Relaxed structures: HfTi3O8

In HfTi3O8, every Ti atom was replaced by Si, V, Zr or Sn. Each began in the structure of HfTi3O8, and the atoms and the lattice relaxed within its symmetry.

HfV3O8 (C2/m), spin-polarized, relaxed in r2SCAN (VASP):
{"group": "C2/m", "cell": {"a": 9.108, "b": 6.0, "c": 4.582, "beta": 90.71}, "sites": [["Hf", "2c", 0, 0, 0.5], ["O", "4i", 0.1515, 0, 0.1763], ["O", "4i", 0.155, 0.5, 0.207], ["O", "8j", 0.1011, 0.2683, 0.7033], ["V", "2d", 0, 0.5, 0.5], ["V", "4e", 0.25, 0.25, 0]]}

HfZr3O8 (C2/m), relaxed in r2SCAN (VASP):
{"group": "C2/m", "cell": {"a": 9.709, "b": 6.493, "c": 4.858, "beta": 90.07}, "sites": [["Hf", "2c", 0, 0, 0.5], ["O", "4i", 0.1519, 0.5, 0.8075], ["O", "4i", 0.1524, 0, 0.8023], ["O", "8j", 0.0969, 0.2471, 0.3068], ["Zr", "2d", 0, 0.5, 0.5], ["Zr", "4e", 0.25, 0.25, 0]]}

HfZr3O8 (C2/m), held on the lattice of HfTi3O8, relaxed in r2SCAN (VASP) (doubtful: a control may not isolate what it is meant to, or may not be quite as described):
{"group": "C2/m", "cell": {"a": 9.285, "b": 6.059, "c": 4.661, "beta": 90.4}, "sites": [["Hf", "2c", 0, 0, 0.5], ["O", "4i", 0.1249, 0.5, 0.1429], ["O", "4i", 0.1251, 0, 0.1476], ["O", "8j", 0.1242, 0.2475, 0.6427], ["Zr", "2d", 0, 0.5, 0.5], ["Zr", "4e", 0.25, 0.25, 0]]}

HfZr3O8 (C2/m), held on the lattice of HfTi3O8, relaxed in PBEsol (VASP) (doubtful: a control may not isolate what it is meant to, or may not be quite as described):
{"group": "C2/m", "cell": {"a": 9.27, "b": 6.028, "c": 4.654, "beta": 90.38}, "sites": [["Hf", "2c", 0, 0, 0.5], ["O", "4i", 0.1238, 0.5, 0.1411], ["O", "4i", 0.124, 0, 0.145], ["O", "8j", 0.1255, 0.2479, 0.6407], ["Zr", "2d", 0, 0.5, 0.5], ["Zr", "4e", 0.25, 0.25, 0]]}
